Cu2TiCr3S8 (R-3m)

This crystal was derived from CuTi2S4 (Fd-3m) by replacing 75% of the Ti by Cr in an ordered pattern.

PBEsol: plane-wave DFT (VASP), gave the structure
SevenNet-0: machine-learned potential, relaxed for itself

Computing times, on virtual CPUs of a shared server
Method | k-points | One run
PBEsol (VASP) | 6×6×6 | 3.3 min on 12 CPUs
SevenNet-0 | n/a | under 1 s on 1 CPU
One run is the wall time to compute the 14-atom cell from scratch, at fixed geometry with those k-points, plus any analysis of its bands, orbitals and charges, which differs between methods.

The density of states is a broadened average over interpolated bands, and can be 20% or more from the value at the Fermi level itself. The formation energy's elemental references include the S8 molecule. Bulk Cu2TiCr3S8 was computed with parallel spins. At its relaxed geometry under PBEsol, one antiparallel start ends about 45 meV per magnetic atom higher, and no other order was tried.

Formation energy (eV/atom): PBEsol gives −0.807, SevenNet-0 gives −0.803
Spin moment per atom (μB): PBEsol gives 0.57
Volume per atom (Å³): PBEsol gives 16.45, SevenNet-0 gives 17.39
Bulk modulus (GPa): SevenNet-0 gives 94
Density of states within 0.4 eV of E_F (states/eV per atom): PBEsol gives 0.34

It has no band gap in PBEsol, and the states at the Fermi level are mainly Cr d and S p.

At 0 K, SevenNet-0 finds no imaginary vibration in a supercell of 56 atoms.

The crystal is trigonal (R-3m). Its primitive cell in POSCAR format:
Cu2TiCr3S8
1.0
0.1405 4.7959 -4.7959
0 4.9364 4.9364
4.7959 -4.7959 -0.1405
S Cr Ti Cu
8 3 1 2
Direct
0.8833 0.1167 0.2334
0.8931 0.6276 0.2552
0.3724 0.1069 0.7345
0.3724 0.6276 0.7345
0.8776 0.6431 0.7655
0.8776 0.1224 0.7655
0.3667 0.6333 0.2666
0.3569 0.1224 0.2448
0.125 0.375 0.25
0.125 0.875 0.25
0.625 0.875 0.75
0.125 0.875 0.75
0.7477 0.2523 0.5045
0.5023 0.4977 0.9955